Crystal record: Zr2TiVC4 (R3m)

The starting structure is that of Zr2NbMoC4 (R3m), with Nb replaced by Ti and Mo replaced by V.

Structure relaxed by r2SCAN in our DFT code. Also run on that structure: the hybrid HSE06 (our DFT code). Relaxed separately: PBEsol (our DFT code).

Computing times, on virtual CPUs of a shared AMD EPYC server
Method | k-points | One run
r2SCAN (our DFT code) | 14×14×14 | 2.6 min on 2 CPUs
r2SCAN (VASP) | 14×14×14 | not given
PBEsol (our DFT code) | 14×14×14 | 97 s on 1 CPU
HSE06 (our DFT code) | 13×13×13 | 2.9 min on 16 CPUs
One run is the wall time to compute the 8-atom cell from scratch, at fixed geometry with those k-points, plus any analysis of its bands, orbitals and charges, which differs between methods.

The formation energy's elemental references include diamond-cubic C. HSE06 tends to make a metal's bands too wide and its moments too large, so a GGA is often nearer to measurement. The density of states is a broadened average over interpolated bands, and can be 20% or more from the value at the Fermi level itself.

The crystal is trigonal (R3m). Its primitive cell in JSON:
{"lattice_angstrom": [[-1.589, 2.7523, 0.0], [1.589, 2.7523, 0.0], [-1.589, -0.9174, -10.3007]], "species": ["C", "C", "C", "C", "Ti", "V", "Zr", "Zr"], "fractional": [[0.2508, 0.4985, 0.2477], [0.4939, 0.0122, 0.5183], [0.0075, 0.985, 0.9775], [0.748, 0.504, 0.756], [0.1208, 0.7584, 0.6376], [0.378, 0.2439, 0.8659], [0.872, 0.2559, 0.3839], [0.629, 0.7421, 0.1131]]}

Property | Method and value
Formation energy (eV/atom) | r2SCAN gives −0.851, PBEsol gives −0.748
Volume per atom (Å³) | r2SCAN gives 11.26, PBEsol gives 10.99
Bulk modulus (GPa) | PBEsol gives 258
Density of states at E_F (states/eV per atom) | r2SCAN gives 0.30, HSE06 gives 0.23, PBEsol gives 0.32
Shear modulus (GPa) | PBEsol gives 180
Debye temperature from elasticity (K) | PBEsol gives 797

It has no band gap in r2SCAN, and the states at the Fermi level are mainly V d and C p. It has none in HSE06 either.

At 0 K, PBEsol finds no imaginary vibration at the zone centre.